Relaxed structures: NaFeF3

Films of NaFeF3 with (110) faces were cut to different thicknesses. Each has the bulk's composition, and bare surfaces. The in-plane lattice was held at the bulk's, and all atoms relaxed.

NaFeF3 (Cmcm), spin-polarized, relaxed in PBE:
{"group": "Cmcm", "cell": {"a": 3.151, "b": 10.435, "c": 7.47}, "sites": [["F", "4c", 0, 0.0837, 0.75], ["F", "8f", 0, 0.3707, 0.5564], ["Fe", "4a", 0, 0, 0], ["Na", "4c", 0, 0.2503, 0.25]]}

The (110) surface of NaFeF3 (Cmcm), 6.0 Å film, spin-polarized, relaxed in PBE:
20
Lattice="7.4707 0 0 0 5.4503 0 0 0 18.2515" pbc="T T F"
F 3.786 4.421 6.546
F 7.421 4.421 6.546
Na 1.868 3.301 7.006
F 5.603 0.919 7.301
Na 5.603 3.178 7.302
Fe 3.754 0.309 7.899
Fe 7.452 0.309 7.899
F 0.292 2.288 8.284
F 3.443 2.288 8.284
F 1.868 5.103 8.461
F 5.603 3.078 9.791
F 4.027 0.443 9.968
F 7.179 0.443 9.968
Fe 0.019 2.422 10.352
Fe 3.717 2.422 10.352
Na 1.868 5.003 10.949
F 1.868 1.812 10.951
Na 5.603 4.88 11.246
F 0.05 3.76 11.705
F 3.685 3.76 11.705

The (110) surface of NaFeF3 (Cmcm), 9.0 Å film, spin-polarized, relaxed in PBE:
30
Lattice="7.4707 0 0 0 5.4503 0 0 0 21.2672" pbc="T T F"
F 3.893 4.429 6.573
F 7.313 4.429 6.573
F 5.603 1.292 7.042
Na 1.868 3.369 7.025
Fe 3.826 0.543 7.651
Fe 7.38 0.543 7.651
Na 5.603 3.39 7.744
F 1.868 5.403 8.041
F 0.312 2.355 8.537
F 3.424 2.355 8.537
F 4.082 0.032 9.665
F 7.124 0.032 9.665
Na 1.868 4.477 10.124
F 5.603 2.528 10.227
Fe 0 1.82 10.634
Fe 3.735 1.82 10.634
F 1.868 1.113 11.04
Na 5.603 4.614 11.143
F 0.347 3.609 11.603
F 3.389 3.609 11.603
F 4.047 1.286 12.731
F 7.159 1.286 12.731
F 5.603 3.688 13.226
Na 1.868 0.25 13.523
Fe 0.09 3.098 13.616
Fe 3.645 3.098 13.616
Na 5.603 0.272 14.243
F 1.868 2.349 14.225
F 0.158 4.662 14.694
F 3.578 4.662 14.694

The (110) surface of NaFeF3 (Cmcm), 12.1 Å film, spin-polarized, relaxed in PBE:
40
Lattice="7.4707 0 0 0 5.4503 0 0 0 24.2829" pbc="T T F"
F 3.909 4.44 6.579
F 7.297 4.44 6.579
Na 1.868 3.389 6.977
F 5.603 1.336 7.085
Fe 3.827 0.557 7.651
Fe 7.379 0.557 7.651
Na 5.603 3.431 7.84
F 1.868 5.407 8.021
F 0.337 2.369 8.553
F 3.398 2.369 8.553
F 4.102 5.426 9.647
F 7.104 5.426 9.647
Na 1.868 4.341 10.039
F 5.603 2.565 10.24
Fe 3.749 1.778 10.604
Fe 7.457 1.778 10.604
F 1.868 1.019 10.943
Na 5.603 4.636 11.263
F 0.398 3.509 11.708
F 3.338 3.509 11.708
F 4.133 1.043 12.575
F 7.073 1.043 12.575
Na 1.868 5.365 13.02
F 5.603 3.532 13.339
Fe 0.013 2.773 13.679
Fe 3.722 2.773 13.679
F 1.868 1.986 14.043
Na 5.603 0.21 14.244
F 0.366 4.575 14.636
F 3.369 4.575 14.636
F 4.072 2.182 15.73
F 7.134 2.182 15.73
F 5.603 4.594 16.262
Na 1.868 1.12 16.443
Fe 0.091 3.994 16.632
Fe 3.644 3.994 16.632
F 1.868 3.215 17.198
Na 5.603 1.162 17.306
F 0.173 0.112 17.704
F 3.562 0.112 17.704
